Relaxed structures: MnSnO3

In MnSnO3, every Mn atom was replaced by Mg, Ca, Cu or Cd. Each began in the structure of MnSnO3, and the atoms and the lattice relaxed within its symmetry.

MnSnO3 (R-3), spin-polarized, relaxed in PBE:
{"group": "R-3", "cell": {"a": 5.415, "c": 14.645}, "sites": [["Mn", "6c", 0, 0, 0.3627], ["O", "18f", 0.0128, 0.7045, 0.7532], ["Sn", "6c", 0, 0, 0.151]]}

MgSnO3 (R-3), relaxed in PBE:
{"group": "R-3", "cell": {"a": 5.329, "c": 14.284}, "sites": [["Mg", "6c", 0, 0, 0.357], ["O", "18f", 0.0055, 0.7025, 0.7511], ["Sn", "6c", 0, 0, 0.1476]]}

CaSnO3 (R-3), relaxed in PBE:
{"group": "R-3", "cell": {"a": 5.563, "c": 15.464}, "sites": [["Ca", "6c", 0, 0, 0.3627], ["O", "18f", 0.02, 0.6324, 0.4237], ["Sn", "6c", 0, 0, 0.1543]]}

CuSnO3 (R-3), spin-polarized, not the ground state, unstable to distortion according to a learned potential, relaxed in PBE:
{"group": "R-3", "cell": {"a": 5.359, "c": 14.16}, "sites": [["Cu", "6c", 0, 0, 0.3577], ["O", "18f", 0.0034, 0.7007, 0.7511], ["Sn", "6c", 0, 0, 0.1477]]}

CdSnO3 (R-3), relaxed in PBE:
{"group": "R-3", "cell": {"a": 5.546, "c": 15.243}, "sites": [["Cd", "6c", 0, 0, 0.3667], ["O", "18f", 0.0202, 0.6359, 0.4235], ["Sn", "6c", 0, 0, 0.1544]]}

CuSnO3 (R-3), held on the lattice of MnSnO3, spin-polarized, relaxed in PBE:
{"group": "R-3", "cell": {"a": 5.415, "c": 14.644}, "sites": [["Cu", "6c", 0, 0, 0.3573], ["O", "18f", 0.0056, 0.7015, 0.7524], ["Sn", "6c", 0, 0, 0.1495]]}
